Crystal record: Hf2ZrSe4Te2 (P-3m1)

The starting structure is that of HfSe2 (P-3m1), with 1/3 of the Hf replaced by Zr and 1/3 of the Se replaced by Te in one ordered arrangement.

Structure relaxed by r2SCAN+D3(BJ) in the program VASP. Also run on that structure: LDA (GPAW). Relaxed separately: rev-vdW-DF2 (VASP).

Computing times, on virtual CPUs of a shared Intel Xeon server
Method | k-points | One run
r2SCAN+D3(BJ) (VASP) | 9×9×2 | not given
r2SCAN+D3(BJ) (GPAW) | 9×9×2 | 3.7 min on 4 CPUs
rev-vdW-DF2 (VASP) | 9×9×2 | not given
LDA (GPAW) | 9×9×2 | 2.9 min on 2 CPUs
SCAN+rVV10 (VASP) | 9×9×2 | not given
HSE06+D3(BJ) (VASP) | 8×8×2 | not given
One run is the wall time to compute the 9-atom cell from scratch, at fixed geometry with those k-points, plus any analysis of its bands, orbitals and charges, which differs between methods. HSE06+D3(BJ) (VASP) takes its exact exchange from every second k-point along each axis.

The density of states is a broadened average over interpolated bands, and can be 20% or more from the value at the Fermi level itself.

Method | Formation energy (eV/atom) | Volume per atom (Å³) | Density of states at E_F (states/eV per atom)
r2SCAN+D3(BJ) | −1.369 | 27.09 | 0.11
rev-vdW-DF2 | −1.173 | 26.66 | 0.22
LDA | n/a | n/a | 0.21

It has no band gap in r2SCAN+D3(BJ), and the states at the Fermi level are mainly Hf d and Zr d.

data_Hf2ZrSe4Te2
_symmetry_space_group_name_H-M 'P-3m1'
_symmetry_Int_Tables_number 164
_cell_length_a 3.83
_cell_length_b 3.83
_cell_length_c 19.196
_cell_angle_alpha 90
_cell_angle_beta 90
_cell_angle_gamma 120
loop_
_atom_site_label
_atom_site_fract_x
_atom_site_fract_y
_atom_site_fract_z
Se1 0.6667 0.3333 0.2402
Se2 0.3333 0.6667 0.0807
Zr1 0 0 0
Te1 0.3333 0.6667 0.4125
Hf1 0 0 0.3166